Ti3V5Cr16 (P-43m)

Ti3V5Cr16 was modelled from TiCr2 (Fd-3m) by replacing 62.5% of the Ti by V in an ordered pattern.

Method
r2SCAN: meta-GGA DFT (VASP), gave the structure
PBEsol: plane-wave DFT (VASP), relaxed for itself
MACE-MPA-0: machine-learned potential, relaxed for itself

Computing times, on virtual CPUs of a shared Intel Xeon server
Method | k-points | One run
r2SCAN (VASP) | 5×5×5 | not given
r2SCAN (GPAW) | 5×5×5 | 55 min on 8 CPUs
PBEsol (VASP) | 5×5×5 | not given
SCAN+rVV10 (VASP) | 5×5×5 | not given
MACE-MPA-0 | n/a | under 1 s on 1 CPU
One run is the wall time to compute the 24-atom cell from scratch, at fixed geometry with those k-points, plus any analysis of its bands, orbitals and charges, which differs between methods.

The properties listed below are for a state with no moment on Cr. The density of states is a broadened average over interpolated bands, and can be 20% or more from the value at the Fermi level itself. A review of the runs doubts the formation energy from r2SCAN (VASP) and SCAN+rVV10 (VASP), as the reference from which the result counts may be unsound.

Properties
Property | Method and value
Formation energy (eV/atom) | r2SCAN gives 0.162, PBEsol gives −0.021, MACE-MPA-0 gives −0.023
Volume per atom (Å³) | r2SCAN gives 12.58, PBEsol gives 12.43, MACE-MPA-0 gives 12.96
Bulk modulus (GPa) | MACE-MPA-0 gives 186
Density of states within 0.4 eV of E_F (states/eV per atom) | r2SCAN gives 0.87, PBEsol gives 0.99

It has no band gap in r2SCAN, and the states at the Fermi level are mainly Cr d and V d.

Stability
At 0 K, MACE-MPA-0 finds no imaginary vibration at the zone centre. In r2SCAN it is unstable against its elements.

Structure
data_Ti3V5Cr16
_symmetry_space_group_name_H-M 'P-43m'
_symmetry_Int_Tables_number 215
_cell_length_a 6.708
_cell_length_b 6.708
_cell_length_c 6.708
_cell_angle_alpha 90
_cell_angle_beta 90
_cell_angle_gamma 90
loop_
_atom_site_label
_atom_site_fract_x
_atom_site_fract_y
_atom_site_fract_z
V1 0.25 0.25 0.25
Ti1 0 0.5 0.5
V2 0 0 0
Cr1 0.1238 0.1238 0.6263
Cr2 0.3745 0.3745 0.6255